Monoclinic MgZnCdSe3 from first principles

MgZnCdSe3 was derived from MgZn2S3 (Cmc21) by replacing S by Se, then replacing 50% of the Zn by Cd in an ordered pattern.

Structure relaxed by PBEsol in our DFT code. Also run on that structure: the hybrid HSE06 (VASP). Relaxed separately: the machine-learned potential PET-OMat-S.

Computing times, on virtual CPUs of a shared AMD EPYC server
Method | k-points | One run
PBEsol (our DFT code) | 5×5×4 | 2 min on 1 CPU
r2SCAN (our DFT code) | 5×5×4 | 1.8 min on 1 CPU
HSE06 (VASP) | 3×3×2 | not given
B3LYP (VASP) | 3×3×2 | not given
PET-OMat-S | n/a | under 1 s on 1 CPU
One run is the wall time to compute the 12-atom cell from scratch, at fixed geometry with those k-points, plus any analysis of its bands, orbitals and charges, which differs between methods.

The crystal is monoclinic (P21). Its primitive cell in POSCAR format:
MgZnCdSe3
1.0
6.2466 -3.6046 0
6.246 3.6036 0
0 0 6.7785
Mg Se Cd Zn
2 6 2 2
Direct
0.8293 0.1656 0.9991
0.1707 0.8344 0.4991
0.8211 0.1591 0.6201
0.1789 0.8409 0.1201
0.8153 0.5127 0.1109
0.1847 0.4873 0.6109
0.5063 0.1486 0.1382
0.4937 0.8514 0.6382
0.8272 0.5033 0.4997
0.1728 0.4967 0.9997
0.5012 0.16 0.4997
0.4988 0.84 0.9997

Mg has 4 Se at 2.57 Å; Zn has 4 Se at 2.44 to 2.45 Å; Cd has 4 Se at 2.63 to 2.64 Å.

Band gap (eV): PBEsol gives 1.43, HSE06 gives 2.59
Formation energy (eV/atom): PBEsol gives −0.812, PET-OMat-S gives −0.857
Volume per atom (Å³): PBEsol gives 25.43, PET-OMat-S gives 26.71
Mean static permittivity: PBEsol gives 9.2
Bulk modulus (GPa): PBEsol gives 54, PET-OMat-S gives 49
Harmonic-mean electron mass (m_e): PBEsol gives 0.123

In PBEsol the gap is direct; the valence edge is mainly Se p.

At 0 K, PBEsol finds no imaginary vibration at the zone centre.